La5Lu3Si8O28 (P1)

This crystal was built from Lu2Si2O7 (P43212) by replacing 62.5% of the Lu by La in an ordered pattern.

How was it computed?
The geometry is from r2SCAN (our DFT code, 500 eV cutoff). Single-point runs followed with the hybrid HSE06 (VASP).

Computing times, on virtual CPUs of a shared AMD EPYC server
Method | k-points | One run
r2SCAN (our DFT code) | 3×3×2 | 2.2 min on 2 CPUs
r2SCAN+D3(BJ)-ATM (our DFT code) | 3×3×2 | 1.8 min on 2 CPUs
HSE06 (VASP) | 2×2×1 | not given
DD-RSH-CAM (our DFT code) | 2×2×1 | 2.5 min on 2 CPUs
One run is the wall time to compute the 44-atom cell from scratch, at fixed geometry with those k-points, plus any analysis of its bands, orbitals and charges, which differs between methods. One run of DD-RSH-CAM (our DFT code) leaves out the run for its permittivity.

Where are the atoms?
The crystal is triclinic (P1). Its primitive cell in extended XYZ format, in Å:
44
Lattice="6.8082 0.0071 -0.1425 0.0072 6.8339 0.0902 -0.2606 0.1646 12.2923" pbc="T T T"
O 2.381 0.131 0.871
O 4.395 6.623 7.235
O 3.396 1.049 3.933
O 2.89 5.904 10.071
O 6.342 4.624 5.006
O 0.099 2.507 11.496
O 0.99 3.807 8.289
O 5.633 3.004 2.046
O 0.034 0.517 1.561
O 0.06 6.505 7.999
O 3.861 3.392 4.572
O 2.752 3.514 10.698
O 6.176 0.272 4.274
O 0.209 6.947 10.892
O 3.283 4.091 7.438
O 3.157 2.911 1.367
O 0.868 4.76 0.883
O 5.791 1.996 6.567
O 1.259 2.612 3.633
O 5.162 4.536 9.812
O 1.698 6.05 5.738
O 4.623 1.156 11.557
O 2.393 1.526 8.396
O 4.282 5.253 2.455
O 1.318 5.712 3.259
O 5.487 1.56 9.091
O 1.912 2.344 6.026
O 4.631 4.672 -0.021
Si 1.146 6.163 1.66
Si 5.646 0.757 7.624
Si 2.61 2.349 4.525
Si 3.836 4.697 10.708
Si 0.471 5.901 4.674
Si 5.957 1.334 10.68
Si 2.163 2.906 7.566
Si 4.392 3.971 1.477
Lu 0.964 2.614 1.491
Lu 5.998 2.48 4.431
Lu 2.244 6.195 7.835
La 5.602 4.263 7.509
La 0.596 4.719 10.753
La 3.907 5.731 4.747
La 2.382 1.279 10.815
La 4.532 0.702 1.635

What is known of its stability?
At 0 K, r2SCAN finds no imaginary vibration at the zone centre. Its r2SCAN energy of mixing from Lu2Si2O7 and La2Si2O7 in the P43212 structure is +20 meV/atom.

What does the calculation predict?
Property | Method and value
Band gap (eV) | r2SCAN gives 5.24, HSE06 gives 6.53
Formation energy (eV/atom) | r2SCAN gives −3.425
Volume per atom (Å³) | r2SCAN gives 12.99
Mean static permittivity | r2SCAN gives 12.1

In r2SCAN the valence edge is mainly O p. The hybrid DD-RSH-CAM in our DFT code disagrees on the band gap, giving 8.39 eV.